Orthorhombic Zr2Ru3CoSi2Ge from first principles

Zr2Ru3CoSi2Ge was built from Zr2Ru3NiSi3 (Amm2; itself made from ZrRuSi by substitution) by replacing 33.3% of the Si by Ge in an ordered pattern, then replacing Ni by Co.

We optimised the atoms and lattice with plane-wave r2SCAN in our DFT code, keeping the symmetry. For comparison we relaxed it with the hybrid HSE06 (our DFT code), the machine-learned potential PET-OMat-S and the hybrid HSEsol (our DFT code).

Computing times, on virtual CPUs of a shared AMD EPYC server
Method | k-points | One run
r2SCAN (our DFT code) | 9×6×6 | 1.9 min on 1 CPU
r2SCAN (VASP) | 9×6×6 | not given
SCAN (VASP) | 9×6×6 | not given
HSE06 (our DFT code) | 9×6×6 | 85 s on 8 CPUs
HSEsol (our DFT code) | 9×6×6 | 1.7 min on 6 CPUs
PET-OMat-S | n/a | under 1 s on 1 CPU
One run is the wall time to compute the 9-atom cell from scratch, at fixed geometry with those k-points, plus any analysis of its bands, orbitals and charges, which differs between methods.

The properties listed below are for a state with no moment on Co. HSE06 tends to make a metal's bands too wide and its moments too large, so a GGA is often nearer to measurement. HSEsol tends to make a metal's bands too wide and its moments too large, so a GGA is often nearer to measurement. HSEsol is HSE06's screened hybrid on PBEsol in place of PBE. The density of states is a broadened average over interpolated bands, and can be 20% or more from the value at the Fermi level itself.

data_Zr2Ru3CoSi2Ge
_symmetry_space_group_name_H-M 'Amm2'
_symmetry_Int_Tables_number 38
_cell_length_a 3.84
_cell_length_b 10.58
_cell_length_c 6.637
_cell_angle_alpha 90
_cell_angle_beta 90
_cell_angle_gamma 90
loop_
_atom_site_label
_atom_site_fract_x
_atom_site_fract_y
_atom_site_fract_z
Ge1 0.5 0 0.9523
Si1 0 0.3547 0.0186
Co1 0.5 0 0.5674
Zr1 0.5 0.2024 0.2247
Ru1 0 0.3652 0.3757
Ru2 0 0 0.2423

Property | r2SCAN | HSE06 | PET-OMat-S | HSEsol
Formation energy (eV/atom) | −0.614 | −0.664 | −0.609 | n/a
Volume per atom (Å³) | 14.98 | 14.81 | 15.20 | 14.51
Bulk modulus (GPa) | n/a | n/a | 188 | n/a
Density of states at E_F (states/eV per atom) | 0.54 | 0.34 | n/a | 0.34

It has no band gap in r2SCAN, and the states at the Fermi level are mainly Ru d and Co d. It has none in HSE06 or HSEsol either.

At 0 K, PET-OMat-S finds it unstable, with imaginary vibration in a supercell of 72 atoms (down to 65i cm⁻¹).